Monoclinic Sc8P2TeSeS4 from first principles

Sc8P2TeSeS4 was modelled from Sc4PSeS2 (P2/m) by rearranging the S and Se atoms into a pattern of space group Imma, then replacing 50% of the Se by Te in an ordered pattern.

Method
We optimised the atoms and lattice with plane-wave r2SCAN in VASP, keeping the symmetry. For comparison we relaxed it with PBEsol (VASP) and the machine-learned potential PET-MAD-S 1.6.

Computing times, on virtual CPUs of a shared AMD EPYC server
Method | k-points | One run
r2SCAN (VASP) | 6×6×6 | not given
r2SCAN (GPAW) | 6×6×6 | 2.4 h on 8 CPUs
PBEsol (VASP) | 6×6×6 | not given
PET-MAD-S 1.6 | n/a | under 1 s on 1 CPU
One run is the wall time to compute the 16-atom cell from scratch, at fixed geometry with those k-points, plus any analysis of its bands, orbitals and charges, which differs between methods.

The formation energy's elemental references include orthorhombic P and the S8 molecule. The density of states is a broadened average over interpolated bands, and can be 20% or more from the value at the Fermi level itself.

Properties
Property | r2SCAN | PBEsol | PET-MAD-S 1.6
Formation energy (eV/atom) | −1.849 | −1.714 | −1.855
Volume per atom (Å³) | 19.47 | 18.72 | 19.35
Bulk modulus (GPa) | n/a | n/a | 89
Density of states within 0.4 eV of E_F (states/eV per atom) | 0.46 | 0.45 | n/a

It has no band gap in r2SCAN, and the states at the Fermi level are mainly Sc d.

Stability
At 0 K, PET-MAD-S 1.6 finds no imaginary vibration at the zone centre. Its r2SCAN energy of mixing from Sc4PSeS2 and Sc4PTeS2 in the Imma structure is −12 meV/atom.

Structure
Monoclinic, C2/m (No. 12), with a = 13.141 Å, b = 7.591 Å, c = 7.623 Å, β = 125.0°
P 4e (1/4, 1/4, 0)
S 2c (0, 0, 1/2), 4f (1/4, 1/4, 1/2), 2b (0, 1/2, 0)
Te 2d (0, 1/2, 1/2)
Sc 8j (0.4922, 0.261, 0.232), 4i (0.7501, 0, 0.239), 4i (0.2408, 0, 0.228)
Se 2a (0, 0, 0)